Relaxed structures from a DFT study of As on Ti's site in PbTiO3 (P4mm)

They can include metastable forms and reference structures, such as a clean host or a free molecule. Learned potentials proposed many of the starting structures, and made any amorphous part.

A periodic cell (AsO36Pb12Ti11, charge +1), relaxed in r2SCAN:
60
Lattice="7.6846 -3.8423 4.4826 3.8423 7.6846 -4.4826 -3.8423 7.6846 4.4826" pbc="T T T"
Pb 3.849 7.69 -4.424
O 3.868 5.794 -2.81
Ti 5.77 5.764 -2.339
O 1.933 1.922 -0.636
O 1.943 5.737 -0.591
O 5.772 5.788 -0.588
O 1.956 9.605 -0.598
Pb -0.006 3.842 0.049
Pb 3.837 3.845 0.057
Pb 7.683 3.851 0.114
Pb 0.002 7.675 0.098
Pb 3.85 7.691 0.101
Pb 7.671 7.69 0.107
Pb 0.008 11.532 0.101
Pb 3.846 11.515 0.104
O 5.734 0.017 1.675
O 1.923 0.138 1.688
O 0.138 1.925 1.677
O 3.703 1.923 1.689
O 7.676 1.931 1.717
O 1.921 3.707 1.689
O 5.733 3.833 1.678
O 9.635 3.859 1.677
O 0.017 5.728 1.663
O 3.823 5.728 1.685
O 7.692 5.751 1.726
O 1.917 7.669 1.726
O 5.745 7.68 1.703
O 0.017 9.601 1.663
O 3.838 9.6 1.708
O 1.92 11.546 1.73
As 1.919 1.921 2.124
Ti 5.768 1.924 2.128
Ti 9.624 1.925 2.13
Ti 1.919 5.766 2.138
Ti 9.6 5.763 2.135
Ti 5.747 5.757 2.156
Ti 1.919 9.607 2.166
Ti 5.758 9.603 2.181
O 1.913 1.918 3.828
O 5.786 -1.915 3.904
O 5.746 1.914 3.878
O 1.911 5.741 3.888
O -1.903 5.784 3.896
O 5.752 5.756 3.911
O 1.895 9.609 3.926
O 5.763 9.612 3.936
Pb -0.004 7.681 4.542
Pb 3.829 3.828 4.583
Pb 3.839 7.68 4.588
O 5.776 7.699 6.149
O 5.788 -0.017 6.16
O 3.836 1.903 6.186
O 1.907 3.839 6.185
O 5.771 3.827 6.152
O -0.013 5.792 6.166
O 3.831 5.772 6.158
Ti 5.77 1.912 6.617
Ti 1.917 5.77 6.625
Ti 5.769 5.763 6.582

A periodic cell (AsO36Pb12Ti11, charge -1), relaxed in r2SCAN:
60
Lattice="7.6846 -3.8423 4.4826 3.8423 7.6846 -4.4826 -3.8423 7.6846 4.4826" pbc="T T T"
Pb 3.833 7.683 -4.351
O 3.826 5.721 -2.788
Ti 5.753 5.703 -2.297
O 1.919 1.905 -0.667
O 1.909 5.755 -0.596
O 5.746 5.709 -0.529
O 1.891 9.6 -0.544
Pb 7.67 3.833 0.103
Pb -0.01 7.669 0.089
Pb 3.84 7.675 0.095
Pb 7.672 7.684 0.091
Pb -0.012 11.529 0.081
Pb 3.839 11.517 0.083
Pb 0.014 3.824 0.16
Pb 3.799 3.804 0.178
O 1.903 -0.135 1.728
O 5.788 -0.024 1.708
O -0.136 1.893 1.712
O 3.992 1.903 1.709
O 7.694 1.892 1.657
O 5.794 3.841 1.728
O 9.56 3.821 1.692
O 1.908 3.999 1.708
O -0.017 5.801 1.711
O 3.848 5.797 1.723
O 7.662 5.768 1.659
O 1.914 7.702 1.654
O 5.768 7.688 1.674
O -0.008 9.595 1.655
O 3.84 9.598 1.672
O 1.91 11.504 1.652
As 1.892 1.879 2.141
Ti 9.604 1.906 2.132
Ti 5.752 5.756 2.14
Ti 1.906 9.603 2.114
Ti 5.757 9.6 2.124
Ti 5.812 1.904 2.194
Ti 1.907 5.813 2.19
Ti 9.55 5.757 2.172
O 5.769 -1.954 3.88
O 1.895 1.88 3.904
O -1.943 5.769 3.876
O 5.782 5.773 3.902
O 1.926 9.596 3.87
O 5.778 9.614 3.884
O 5.803 1.888 3.966
O 1.894 5.802 3.964
Pb 3.816 3.819 4.555
Pb -0.023 7.692 4.638
Pb 3.822 7.673 4.576
O 3.826 1.922 6.133
O 1.918 3.823 6.133
O 5.737 3.836 6.119
O 3.83 5.735 6.123
O 5.742 7.676 6.127
O 5.73 0.002 6.182
O -0.006 5.716 6.19
Ti 5.753 1.923 6.601
Ti 1.919 5.749 6.605
Ti 5.751 5.755 6.555

A periodic cell (AsO36Pb12Ti11, atomic moments summing to 0.9 μB), relaxed in r2SCAN:
60
Lattice="7.6846 -3.8423 4.4826 3.8423 7.6846 -4.4826 -3.8423 7.6846 4.4826" pbc="T T T"
Pb 3.847 7.69 -4.381
O 3.85 5.761 -2.794
Ti 5.766 5.745 -2.314
O 1.932 1.916 -0.647
O 1.933 5.749 -0.586
O 5.765 5.755 -0.555
O 1.934 9.606 -0.567
Pb 0.008 3.835 0.106
Pb 3.826 3.834 0.114
Pb 7.682 3.845 0.116
Pb 0.004 7.677 0.102
Pb 3.848 7.69 0.101
Pb 7.678 7.686 0.103
Pb 0.006 11.533 0.1
Pb 3.843 11.52 0.097
O 1.921 -0.009 1.714
O 5.76 0.002 1.694
O -0.009 1.915 1.704
O 3.851 1.92 1.718
O 7.685 1.916 1.698
O 5.762 3.842 1.702
O 9.602 3.843 1.692
O 1.919 3.856 1.716
O 0.005 5.763 1.687
O 3.84 5.762 1.704
O 7.682 5.763 1.698
O 1.92 7.686 1.697
O 5.761 7.691 1.687
O 0.011 9.602 1.664
O 3.847 9.603 1.69
O 1.92 11.528 1.697
As 1.917 1.912 2.107
Ti 9.616 1.919 2.138
Ti 5.756 5.764 2.15
Ti 1.92 9.607 2.146
Ti 5.78 1.919 2.167
Ti 1.921 5.78 2.165
Ti 9.588 5.765 2.158
Ti 5.763 9.608 2.161
O 1.909 1.909 3.833
O 5.778 -1.929 3.895
O 5.778 1.907 3.925
O -1.918 5.778 3.887
O 1.911 5.773 3.926
O 5.77 5.77 3.908
O 1.915 9.609 3.905
O 5.774 9.614 3.918
Pb 3.833 3.833 4.574
Pb -0.011 7.687 4.587
Pb 3.836 7.685 4.587
O 5.76 3.836 6.14
O 3.835 5.759 6.146
O 5.763 7.691 6.143
O 5.763 -0.002 6.172
O 3.833 1.917 6.161
O 1.918 3.834 6.16
O -0.004 5.759 6.179
Ti 5.766 1.921 6.611
Ti 1.921 5.763 6.619
Ti 5.766 5.762 6.573

A periodic cell (AsO69Pb23Ti22, charge +1), relaxed in r2SCAN:
115
Lattice="-11.5269 3.8423 0 0 -11.5269 4.4826 -3.8423 7.6846 8.9651" pbc="T T T"
Pb -11.524 3.848 0.048
O -3.834 -1.893 1.682
O -9.608 0.019 1.71
O -5.775 0.019 1.679
O -1.891 0.026 1.663
O -3.835 1.94 1.702
O -11.509 1.963 1.664
O -7.706 1.959 1.666
O -9.606 3.979 1.682
Ti -9.605 -1.926 2.133
Ti -5.762 -1.913 2.125
Ti -1.912 -1.908 2.125
Ti -9.608 1.917 2.13
Ti -5.778 1.933 2.126
Ti -1.931 1.924 2.122
O -9.604 -5.769 3.822
O -9.606 5.761 3.82
O -5.79 -5.771 3.893
O -1.918 -5.767 3.889
O -9.604 -1.961 3.895
O -5.765 -1.919 3.884
O -1.913 -1.919 3.881
O -9.609 1.932 3.88
O -5.781 1.926 3.88
O -1.908 1.922 3.872
Pb -7.689 -7.687 4.527
Pb -11.526 -3.848 4.527
Pb -7.682 -3.849 4.524
Pb -3.842 -7.686 4.569
Pb -3.836 -3.842 4.573
Pb -11.529 0 4.581
Pb -7.677 0 4.58
Pb -3.842 -0.003 4.587
Pb -11.521 3.848 4.587
Pb -7.691 3.848 4.587
Pb -3.843 3.842 4.592
O -5.793 -7.67 6.134
O -1.887 -7.703 6.134
O -5.788 -3.868 6.134
O -11.502 -1.958 6.14
O -7.698 -1.961 6.131
O -11.388 -5.761 6.163
O -7.82 -5.768 6.161
O -3.846 -5.782 6.174
O -9.6 -3.983 6.159
O -1.906 -3.857 6.154
O -3.844 -1.944 6.153
O -9.601 -0.017 6.182
O -5.774 -0.009 6.156
O -11.52 1.913 6.162
O -7.687 1.915 6.161
O -3.844 1.915 6.162
O -13.45 3.84 6.168
O -9.605 3.849 6.171
O -5.765 3.843 6.165
O -11.522 5.762 6.167
O -7.692 5.764 6.165
O -13.45 7.683 6.167
As -9.604 -5.765 6.596
Ti -5.752 -5.768 6.595
Ti -1.903 -5.776 6.599
Ti -9.598 -1.917 6.598
Ti -5.768 -1.932 6.595
Ti -1.915 -1.923 6.611
Ti -9.602 1.926 6.624
Ti -5.766 1.923 6.615
Ti -13.447 5.764 6.624
Ti -9.605 5.767 6.644
Ti -5.765 5.767 6.619
O -5.778 -5.772 8.345
O -9.597 -1.943 8.349
O -5.774 -1.936 8.349
O -13.432 -1.94 8.352
O -13.445 1.913 8.368
O -9.597 1.925 8.378
O -5.764 1.926 8.374
O -13.449 5.776 8.381
O -9.601 5.779 8.401
O -5.761 5.773 8.377
O -13.448 9.638 8.375
Pb -3.849 0.006 9.05
Pb -11.521 -3.849 9.066
Pb -7.689 -3.847 9.062
Pb -3.847 -3.849 9.05
Pb -11.518 -0.008 9.053
Pb -7.677 0 9.069
Pb -7.679 3.848 9.07
Pb -3.844 3.848 9.062
Pb -11.522 3.851 9.056
Pb -11.53 7.693 9.063
Pb -7.685 7.691 9.062
O -3.843 -5.764 10.641
O -9.605 -3.848 10.645
O -5.763 -3.845 10.641
O -11.523 -1.922 10.646
O -3.85 -1.924 10.611
O -13.446 -0.01 10.608
O -9.599 -0.002 10.643
O -5.761 0 10.643
O -11.516 1.922 10.614
O -3.839 1.928 10.643
O -9.601 3.848 10.65
O -13.447 3.85 10.617
O -5.749 3.856 10.647
O -11.53 5.775 10.645
O -7.682 -1.923 10.651
O -7.682 1.929 10.651
Ti -13.448 1.918 11.04
Ti -13.445 -1.919 11.093
Ti -9.602 -1.923 11.101
Ti -5.76 -1.924 11.094
Ti -9.608 1.921 11.095
Ti -5.76 1.924 11.095
O -9.603 -1.919 12.86
O -5.734 -1.922 12.859

A periodic cell (AsO69Pb23Ti22, charge -1), relaxed in r2SCAN:
115
Lattice="-11.5269 3.8423 0 0 -11.5269 4.4826 -3.8423 7.6846 8.9651" pbc="T T T"
Pb -11.532 3.838 0.153
O -3.848 -1.948 1.695
O -9.604 -0.028 1.669
O -5.753 -0.017 1.695
O -1.952 -0.025 1.715
O -11.539 1.88 1.714
O -7.673 1.886 1.717
O -3.856 1.897 1.674
O -9.612 3.712 1.727
Ti -9.605 -1.932 2.141
Ti -5.764 -1.931 2.155
Ti -1.926 -1.931 2.161
Ti -9.606 1.867 2.191
Ti -5.761 1.912 2.16
Ti -1.968 1.916 2.195
O -9.604 -5.773 3.82
O -5.748 -5.769 3.9
O -1.911 -5.768 3.912
O -9.609 -1.905 3.894
O -5.763 -1.927 3.914
O -1.93 -1.934 3.92
O -5.751 1.91 3.919
O -9.629 5.72 3.899
O -9.606 1.892 3.955
O -1.951 1.915 3.963
Pb -7.681 -7.67 4.648
Pb -3.836 -7.689 4.6
Pb -3.851 -3.836 4.606
Pb -11.533 0.001 4.606
Pb -7.677 -0.004 4.605
Pb -3.84 0.002 4.607
Pb -11.524 3.848 4.591
Pb -3.839 3.844 4.609
Pb -7.685 3.851 4.59
Pb -7.706 -3.863 4.674
Pb -11.501 -3.848 4.66
O -5.715 -7.706 6.202
O -1.943 -7.681 6.204
O -11.657 -5.79 6.207
O -7.516 -5.779 6.189
O -3.815 -5.755 6.154
O -5.725 -3.827 6.214
O -1.936 -3.828 6.185
O -9.61 -3.668 6.188
O -11.539 -1.871 6.204
O -7.667 -1.874 6.208
O -3.836 -1.897 6.184
O -9.604 0.031 6.163
O -5.747 0.011 6.183
O -11.531 1.929 6.186
O -7.678 1.929 6.178
O -3.842 1.931 6.191
O -13.444 3.847 6.183
O -9.604 3.847 6.167
O -5.763 3.843 6.183
O -11.522 5.765 6.171
O -7.688 5.764 6.168
O -13.439 7.688 6.172
As -9.629 -5.809 6.629
Ti -1.914 -5.758 6.641
Ti -5.758 -1.914 6.647
Ti -1.922 -1.915 6.636
Ti -9.603 1.929 6.621
Ti -5.764 1.923 6.635
Ti -13.447 5.767 6.621
Ti -9.606 5.763 6.629
Ti -5.76 5.767 6.619
Ti -5.704 -5.769 6.684
Ti -9.601 -1.862 6.684
O -13.455 -1.919 8.4
O -5.762 -1.911 8.406
O -13.448 1.927 8.397
O -9.598 1.924 8.381
O -5.766 1.922 8.394
O -13.442 5.766 8.378
O -9.605 5.759 8.384
O -5.764 5.763 8.38
O -13.443 9.596 8.38
O -5.729 -5.77 8.455
O -9.603 -1.89 8.456
Pb -11.52 -3.846 9.07
Pb -7.692 -3.849 9.069
Pb -3.85 -3.848 9.074
Pb -11.517 -0.004 9.074
Pb -7.684 0.001 9.086
Pb -3.849 0.007 9.072
Pb -11.519 3.845 9.072
Pb -7.683 3.835 9.083
Pb -3.845 3.841 9.079
Pb -11.521 7.685 9.08
Pb -7.682 7.672 9.083
O -9.604 -3.849 10.647
O -3.851 -1.922 10.629
O -13.445 -0.01 10.628
O -11.515 1.92 10.63
O -13.448 3.847 10.625
O -3.838 -5.762 10.669
O -5.768 -3.844 10.653
O -11.524 -1.923 10.653
O -7.683 -1.926 10.654
O -9.603 0.002 10.664
O -5.766 0 10.661
O -7.683 1.918 10.659
O -3.846 1.917 10.654
O -9.606 3.838 10.655
O -5.773 3.83 10.658
O -11.522 5.757 10.657
Ti -13.446 1.917 11.046
Ti -13.442 -1.919 11.109
Ti -9.605 -1.918 11.099
Ti -5.761 -1.923 11.104
Ti -9.604 1.921 11.112
Ti -5.761 1.917 11.119
O -9.612 -1.929 12.857
O -5.767 -1.934 12.859

A periodic cell (AsO69Pb23Ti22, atomic moments summing to 0.9 μB), relaxed in r2SCAN:
115
Lattice="-11.5269 3.8423 0 0 -11.5269 4.4826 -3.8423 7.6846 8.9651" pbc="T T T"
Pb -11.53 3.844 0.098
O -3.844 -1.921 1.684
O -9.61 -0.005 1.684
O -5.766 0 1.684
O -1.924 0 1.683
O -11.527 1.922 1.681
O -7.691 1.921 1.683
O -3.849 1.921 1.684
O -9.608 3.836 1.704
Ti -9.608 -1.928 2.131
Ti -5.765 -1.922 2.135
Ti -1.921 -1.92 2.137
Ti -9.608 1.905 2.148
Ti -5.771 1.922 2.139
Ti -1.94 1.919 2.151
O -9.604 -5.77 3.823
O -9.611 5.756 3.823
O -5.777 -5.768 3.892
O -1.92 -5.77 3.895
O -9.608 -1.939 3.89
O -5.767 -1.926 3.894
O -1.924 -1.924 3.894
O -9.608 1.911 3.906
O -5.768 1.92 3.896
O -1.932 1.919 3.909
Pb -7.688 -7.682 4.582
Pb -3.845 -7.688 4.583
Pb -7.691 -3.85 4.589
Pb -11.524 -3.85 4.585
Pb -3.846 -3.843 4.586
Pb -11.532 -0.002 4.587
Pb -7.683 -0.004 4.587
Pb -3.846 -0.001 4.59
Pb -11.523 3.848 4.579
Pb -7.691 3.847 4.582
Pb -3.844 3.843 4.594
O -5.763 -7.685 6.164
O -1.921 -7.692 6.161
O -11.536 -5.77 6.188
O -7.676 -5.767 6.192
O -3.839 -5.768 6.163
O -9.606 -3.833 6.187
O -5.761 -3.848 6.168
O -1.921 -3.845 6.162
O -11.523 -1.922 6.163
O -7.686 -1.92 6.163
O -3.843 -1.921 6.162
O -9.606 0.001 6.165
O -5.764 0 6.164
O -11.528 1.92 6.163
O -7.685 1.921 6.163
O -3.846 1.922 6.168
O -13.449 3.841 6.164
O -9.607 3.849 6.159
O -5.766 3.843 6.168
O -11.521 5.763 6.159
O -7.694 5.764 6.16
O -13.448 7.686 6.163
As -9.608 -5.772 6.584
Ti -5.747 -5.767 6.636
Ti -1.916 -5.768 6.613
Ti -9.604 -1.907 6.631
Ti -5.765 -1.922 6.613
Ti -1.921 -1.922 6.617
Ti -9.606 1.924 6.612
Ti -5.767 1.922 6.621
Ti -13.448 5.763 6.611
Ti -9.607 5.764 6.639
Ti -5.767 5.767 6.613
O -5.756 -5.768 8.395
O -13.446 -1.931 8.37
O -9.603 -1.916 8.391
O -5.771 -1.922 8.37
O -13.449 1.92 8.376
O -9.601 1.925 8.369
O -5.768 1.922 8.379
O -13.446 5.768 8.368
O -9.606 5.766 8.392
O -5.768 5.768 8.373
O -13.448 9.618 8.371
Pb -11.522 -3.849 9.059
Pb -7.692 -3.847 9.06
Pb -3.848 -3.846 9.058
Pb -11.522 -0.003 9.057
Pb -7.685 0.004 9.071
Pb -3.851 0.007 9.056
Pb -11.525 3.846 9.06
Pb -7.683 3.841 9.073
Pb -3.847 3.845 9.067
Pb -11.531 7.689 9.07
Pb -7.686 7.685 9.072
O -3.844 -5.762 10.649
O -9.607 -3.851 10.641
O -5.767 -3.843 10.643
O -11.527 -1.922 10.642
O -7.685 -1.923 10.647
O -3.853 -1.922 10.617
O -13.448 -0.009 10.614
O -9.605 -0.002 10.647
O -5.767 0 10.645
O -11.52 1.92 10.618
O -3.846 1.921 10.645
O -13.451 3.848 10.616
O -9.607 3.842 10.648
O -5.764 3.842 10.648
O -11.529 5.765 10.646
O -7.688 1.922 10.651
Ti -13.45 1.919 11.044
Ti -13.447 -1.919 11.093
Ti -9.607 -1.923 11.093
Ti -5.764 -1.923 11.095
Ti -9.611 1.92 11.098
Ti -5.765 1.921 11.102
O -9.612 -1.926 12.853
O -5.754 -1.926 12.855

A periodic cell (AsO36Pb12Ti11, charge +1), relaxed in HSE06:
60
Lattice="7.6846 -3.8423 4.4826 3.8423 7.6846 -4.4826 -3.8423 7.6846 4.4826" pbc="T T T"
Pb 3.849 7.692 -4.391
O 3.872 5.797 -2.814
Ti 5.77 5.749 -2.333
O 1.932 1.921 -0.683
O 1.948 5.738 -0.625
O 5.769 5.78 -0.622
O 1.952 9.606 -0.629
Pb 0 3.837 0.089
Pb 3.833 3.842 0.093
Pb 7.684 3.847 0.149
Pb 0.004 7.678 0.135
Pb 3.853 7.695 0.14
Pb 7.667 7.693 0.141
Pb 0.007 11.534 0.135
Pb 3.854 11.515 0.14
O 5.733 0.023 1.671
O 1.922 0.145 1.681
O 0.147 1.922 1.673
O 3.692 1.921 1.685
O 7.68 1.935 1.715
O 1.92 3.694 1.684
O 5.729 3.826 1.675
O 9.638 3.864 1.672
O 0.021 5.723 1.66
O 3.818 5.725 1.682
O 7.687 5.749 1.721
O 1.917 7.669 1.724
O 5.745 7.677 1.704
O 0.017 9.603 1.657
O 3.836 9.602 1.709
O 1.922 11.541 1.723
As 1.919 1.919 2.129
Ti 5.78 1.923 2.14
Ti 9.629 1.929 2.136
Ti 1.92 5.776 2.146
Ti 9.588 5.763 2.145
Ti 5.743 5.754 2.157
Ti 1.918 9.607 2.169
Ti 5.759 9.605 2.181
O 1.912 1.915 3.824
O 5.754 1.911 3.85
O 5.785 -1.911 3.869
O 1.911 5.746 3.856
O -1.899 5.784 3.862
O 5.748 5.754 3.874
O 1.891 9.61 3.891
O 5.764 9.614 3.898
Pb 3.825 3.827 4.617
Pb -0.005 7.686 4.577
Pb 3.842 7.688 4.621
O 5.773 3.823 6.143
O 3.826 5.775 6.15
O 5.779 7.704 6.141
O 5.79 -0.022 6.157
O 3.839 1.901 6.185
O 1.907 3.843 6.186
O -0.018 5.798 6.163
Ti 5.774 1.912 6.623
Ti 1.914 5.774 6.629
Ti 5.766 5.762 6.577

A periodic cell (AsO36Pb12Ti11, net moment 1 μB), relaxed in HSE06:
60
Lattice="7.6846 -3.8423 4.4826 3.8423 7.6846 -4.4826 -3.8423 7.6846 4.4826" pbc="T T T"
Pb 3.843 7.689 -4.34
O 3.85 5.759 -2.793
Ti 5.768 5.738 -2.311
O 1.931 1.916 -0.688
O 1.937 5.743 -0.618
O 5.765 5.748 -0.591
O 1.929 9.609 -0.601
Pb 0.003 3.836 0.146
Pb 0.009 7.678 0.133
Pb 3.849 7.694 0.142
Pb 7.676 7.692 0.138
Pb 0.005 11.535 0.133
Pb 3.852 11.522 0.137
Pb 3.836 3.834 0.163
Pb 7.68 3.841 0.156
O 1.92 -0.018 1.713
O 5.764 0.001 1.693
O -0.016 1.917 1.706
O 3.86 1.918 1.72
O 7.69 1.916 1.694
O 5.768 3.839 1.705
O 9.603 3.843 1.691
O 1.918 3.865 1.716
O 0.003 5.765 1.686
O 3.838 5.765 1.702
O 7.679 5.763 1.693
O 1.919 7.687 1.689
O 5.761 7.69 1.686
O 0.008 9.604 1.659
O 3.847 9.605 1.687
O 1.919 11.524 1.688
As 1.919 1.911 2.096
Ti 9.616 1.92 2.144
Ti 1.92 9.605 2.143
Ti 5.787 1.916 2.17
Ti 1.92 5.787 2.171
Ti 5.754 5.763 2.152
Ti 9.583 5.764 2.164
Ti 5.763 9.609 2.164
O 1.909 1.909 3.796
O 5.778 -1.93 3.859
O 5.783 1.907 3.89
O -1.916 5.78 3.853
O 1.91 5.779 3.891
O 5.766 5.77 3.871
O 1.912 9.609 3.863
O 5.774 9.615 3.882
Pb 3.825 3.831 4.609
Pb -0.003 7.687 4.634
Pb 3.83 7.691 4.623
O 5.762 3.833 6.131
O 3.831 5.76 6.139
O 5.765 7.692 6.14
O 5.76 -0.004 6.171
O 3.833 1.917 6.159
O 1.919 3.834 6.16
O -0.004 5.757 6.176
Ti 5.764 1.921 6.615
Ti 1.919 5.763 6.622
Ti 5.762 5.761 6.571

A periodic cell (AsO36Pb12Ti11, charge -1), relaxed in HSE06:
60
Lattice="7.6846 -3.8423 4.4826 3.8423 7.6846 -4.4826 -3.8423 7.6846 4.4826" pbc="T T T"
O 3.825 5.722 -2.808
Ti 5.739 5.695 -2.285
O 1.884 1.889 -0.713
O 5.732 5.691 -0.565
O 1.872 5.758 -0.648
O 1.88 9.6 -0.585
Pb 7.659 3.838 0.128
Pb 11.458 3.789 0.077
Pb -0.017 7.672 0.118
Pb 3.849 7.662 0.135
Pb 7.7 7.692 0.124
Pb -0.014 11.521 0.111
Pb 3.845 11.532 0.107
Pb 0.056 3.878 0.197
Pb 3.767 3.767 0.313
O 7.718 1.902 1.612
O 1.917 11.517 1.646
O 5.848 -0.038 1.719
O 4.119 1.877 1.695
O 9.569 3.827 1.669
O 1.87 4.118 1.696
O 7.681 5.783 1.657
O -0.035 5.854 1.73
O 1.907 7.719 1.658
O 5.781 7.681 1.674
O -0.009 9.603 1.655
O 3.837 9.6 1.665
O 1.838 -0.098 1.793
O -0.092 1.839 1.767
O 5.835 3.857 1.761
O 3.861 5.805 1.794
Ti 9.607 1.905 2.125
Ti 1.906 9.605 2.117
Ti 5.751 9.595 2.096
As 1.752 1.738 2.154
Ti 5.859 1.899 2.219
Ti 5.755 5.76 2.167
Ti 9.55 5.754 2.175
Ti 1.899 5.852 2.235
O 5.814 -1.99 3.827
O -1.979 5.807 3.827
O 1.936 9.589 3.83
O 5.807 9.641 3.819
O 1.746 1.743 3.893
O 5.806 5.784 3.892
O 5.857 1.872 3.968
O 1.86 5.846 3.985
Pb 3.829 3.824 4.568
Pb 3.831 7.667 4.589
Pb 0.03 7.723 4.687
O 3.822 1.916 6.083
O 1.909 3.817 6.084
O 5.712 3.841 6.083
O 3.833 5.71 6.076
O 5.734 7.677 6.115
O 5.77 -0.008 6.186
O -0.019 5.759 6.2
Ti 5.749 5.756 6.547
Ti 5.758 1.934 6.589
Ti 1.93 5.75 6.589

A periodic cell (AsO36Pb12Ti11, charge +1), relaxed in DD-RSH-CAM:
60
Lattice="7.6846 -3.8423 4.4826 3.8423 7.6846 -4.4826 -3.8423 7.6846 4.4826" pbc="T T T"
Pb 3.853 7.696 -4.374
O 3.875 5.798 -2.815
Ti 5.77 5.745 -2.333
O 1.931 1.921 -0.702
O 1.95 5.738 -0.642
O 5.765 5.777 -0.635
O 1.951 9.606 -0.644
Pb 0.005 3.833 0.107
Pb 3.828 3.837 0.11
Pb 0.007 11.534 0.149
Pb 7.684 3.846 0.162
Pb 0.004 7.679 0.151
Pb 3.853 7.696 0.154
Pb 7.665 7.693 0.156
Pb 3.854 11.514 0.156
O 5.733 0.026 1.671
O 1.922 0.156 1.683
O 0.159 1.921 1.674
O 3.681 1.922 1.686
O 7.682 1.936 1.712
O 1.92 3.683 1.686
O 5.729 3.824 1.676
O 9.639 3.866 1.671
O 0.024 5.723 1.662
O 3.815 5.726 1.683
O 7.685 5.748 1.718
O 1.918 7.67 1.723
O 5.745 7.676 1.706
O 0.018 9.603 1.656
O 3.836 9.602 1.711
O 1.922 11.54 1.721
As 1.919 1.919 2.131
Ti 5.784 1.923 2.141
Ti 9.63 1.93 2.133
Ti 1.919 5.779 2.148
Ti 9.584 5.763 2.144
Ti 5.741 5.752 2.156
Ti 1.917 9.607 2.169
Ti 5.759 9.606 2.178
O 1.912 1.915 3.812
O 5.758 1.909 3.837
O 1.908 5.748 3.845
O -1.897 5.784 3.846
O 5.785 -1.909 3.853
O 5.746 5.751 3.86
O 1.888 9.61 3.878
O 5.767 9.617 3.883
Pb 3.826 3.827 4.632
Pb -0.01 7.691 4.595
Pb 3.844 7.689 4.635
O 5.773 3.822 6.141
O 3.825 5.775 6.146
O 5.78 7.705 6.138
O 5.79 -0.024 6.157
O 3.84 1.901 6.185
O 1.907 3.844 6.188
O -0.02 5.798 6.165
Ti 5.775 1.911 6.62
Ti 1.913 5.776 6.627
Ti 5.765 5.762 6.572

A periodic cell (AsO36Pb12Ti11, net moment 1 μB), relaxed in DD-RSH-CAM:
60
Lattice="7.6846 -3.8423 4.4826 3.8423 7.6846 -4.4826 -3.8423 7.6846 4.4826" pbc="T T T"
Pb 3.847 7.693 -4.321
O 3.851 5.758 -2.792
Ti 5.768 5.736 -2.312
O 1.931 1.915 -0.711
O 1.937 5.743 -0.634
O 5.764 5.746 -0.605
O 1.927 9.609 -0.615
Pb 0.01 7.677 0.149
Pb 0.005 11.536 0.148
Pb 0.007 3.833 0.166
Pb 3.832 3.829 0.183
Pb 7.679 3.841 0.172
Pb 3.847 7.692 0.158
Pb 7.677 7.69 0.154
Pb 3.85 11.524 0.153
O 1.921 -0.02 1.719
O 5.765 0.001 1.695
O -0.018 1.917 1.711
O 3.863 1.918 1.725
O 7.69 1.917 1.694
O 5.768 3.839 1.707
O 9.603 3.843 1.692
O 1.918 3.867 1.722
O 0.003 5.766 1.687
O 3.838 5.766 1.704
O 7.678 5.763 1.693
O 1.919 7.688 1.69
O 5.761 7.69 1.686
O 0.009 9.604 1.656
O 3.847 9.605 1.686
O 1.92 11.524 1.689
As 1.919 1.911 2.09
Ti 9.616 1.92 2.141
Ti 5.753 5.762 2.149
Ti 1.919 9.605 2.14
Ti 5.789 1.916 2.169
Ti 1.92 5.789 2.171
Ti 9.582 5.764 2.162
Ti 5.763 9.608 2.161
O 5.778 -1.931 3.844
O 1.909 1.908 3.773
O -1.916 5.78 3.837
O 1.911 9.609 3.847
O 5.786 1.906 3.877
O 1.909 5.782 3.878
O 5.766 5.77 3.856
O 5.775 9.616 3.866
Pb 3.826 3.832 4.625
Pb 3.83 7.692 4.639
Pb -0.007 7.691 4.654
O 5.762 3.832 6.129
O 3.831 5.761 6.136
O 5.766 7.693 6.137
O 5.76 -0.004 6.172
O 3.833 1.918 6.158
O 1.919 3.833 6.161
O -0.005 5.757 6.178
Ti 5.765 1.921 6.612
Ti 1.919 5.763 6.618
Ti 5.762 5.76 6.563

A periodic cell (AsO36Pb12Ti11, charge -1), relaxed in DD-RSH-CAM:
60
Lattice="7.6846 -3.8423 4.4826 3.8423 7.6846 -4.4826 -3.8423 7.6846 4.4826" pbc="T T T"
O 3.825 5.714 -2.813
Ti 5.735 5.692 -2.292
O 1.884 1.895 -0.741
O 1.857 5.752 -0.672
O 5.735 5.677 -0.586
O 1.873 9.6 -0.599
Pb 7.646 3.846 0.149
Pb 11.445 3.782 0.077
Pb -0.014 7.673 0.131
Pb 3.859 7.655 0.139
Pb 7.698 7.684 0.136
Pb -0.015 11.519 0.121
Pb 3.84 11.539 0.122
Pb 0.079 3.892 0.219
Pb 3.752 3.754 0.366
O 7.725 1.906 1.608
O 1.919 11.517 1.644
O 5.861 -0.038 1.723
O 4.158 1.881 1.689
O 9.566 3.83 1.661
O 1.869 4.151 1.692
O 7.68 5.786 1.665
O -0.036 5.865 1.734
O 1.904 7.724 1.66
O 5.783 7.68 1.683
O -0.007 9.606 1.65
O 3.836 9.598 1.662
O 1.827 -0.102 1.806
O -0.096 1.825 1.788
O 5.846 3.863 1.78
O 3.866 5.814 1.818
Ti 9.609 1.907 2.116
Ti 1.908 9.606 2.107
Ti 5.748 9.594 2.079
As 1.715 1.696 2.176
Ti 5.879 1.897 2.225
Ti 5.756 5.763 2.177
Ti 9.544 5.751 2.175
Ti 1.898 5.871 2.24
O 5.817 -2.007 3.798
O -1.988 5.806 3.8
O 1.935 9.584 3.807
O 5.816 9.657 3.792
O 1.72 1.712 3.902
O 5.809 5.787 3.892
O 5.868 1.868 3.965
O 1.857 5.862 3.981
Pb 3.835 3.829 4.585
Pb 3.83 7.667 4.604
Pb 0.038 7.739 4.714
O 3.821 1.914 6.075
O 1.912 3.816 6.075
O 5.714 3.84 6.077
O 3.833 5.711 6.068
O 5.736 7.68 6.108
O 5.771 -0.015 6.186
O -0.023 5.757 6.195
Ti 5.75 5.757 6.535
Ti 5.758 1.935 6.578
Ti 1.929 5.75 6.573
